Computed properties of Ga5AlN5Sb (Cm)

This crystal was derived from Ga5AlN5As (Cm; itself made from GaN by substitution) by replacing As by Sb.

Method
PBE: plane-wave DFT (VASP), gave the structure
SevenNet-l3i5: machine-learned potential, relaxed for itself

Computing times, on virtual CPUs of a shared server
Method | k-points | One run
PBE (VASP) | 10×10×4 | 2.5 min on 8 CPUs
r2SCAN (VASP) | 10×10×4 | 5.8 min on 6 CPUs
HSE06 (VASP) | 5×5×2 | 16 min on 16 CPUs
SevenNet-l3i5 | n/a | under 1 s on 1 CPU
One run is the wall time to compute the 12-atom cell from scratch, at fixed geometry with those k-points, plus any analysis of its bands, orbitals and charges, which differs between methods.

The cell's proportions changed by 27% as it relaxed. A machine-learned potential finds that this structure, once disturbed, distorts and gains at least 49 meV per atom. The density of states is a broadened average over interpolated bands, and can be 20% or more from the value at the Fermi level itself.

Structure
{"space_group": "Cm (No. 8)", "abc_angstrom": [11.956, 3.273, 9.55], "angles": [90, 111.49, 90], "sites": [["N", "2a", 0.8732, 0, 0.7817], ["N", "2a", 0.506, 0, 0.2488], ["N", "2a", 0.8938, 0, 0.4479], ["N", "2a", 0.1845, 0, 0.5009], ["N", "2a", 0.5852, 0, 0.7183], ["Al", "2a", 0.0762, 0, 0.2973], ["Ga", "2a", 0.7528, 0, 0.8777], ["Ga", "2a", 0.4795, 0, 0.8401], ["Ga", "2a", 0.3779, 0, 0.3241], ["Ga", "2a", 0.0621, 0, 0.5982], ["Ga", "2a", 0.7815, 0, 0.5568], ["Sb", "2a", 0.1773, 0, 0.0581]]}

Properties
Property | Method and value
Formation energy (eV/atom) | PBE gives −0.270, SevenNet-l3i5 gives −0.243
Volume per atom (Å³) | PBE gives 14.49, SevenNet-l3i5 gives 14.79
Bulk modulus (GPa) | SevenNet-l3i5 gives 53
Density of states within 0.4 eV of E_F (states/eV per atom) | PBE gives 0.11

It has no band gap in PBE. With 13×13×6 k-points in place of 10×10×4, PBE gives a density of states within 0.4 eV of E_F of 0.13 states/eV per atom. Local-orbital PBEsol in the program SIESTA disagrees on the formation energy, giving −0.494 eV/atom.

Stability
At 0 K, SevenNet-l3i5 finds no imaginary vibration in a supercell of 24 atoms.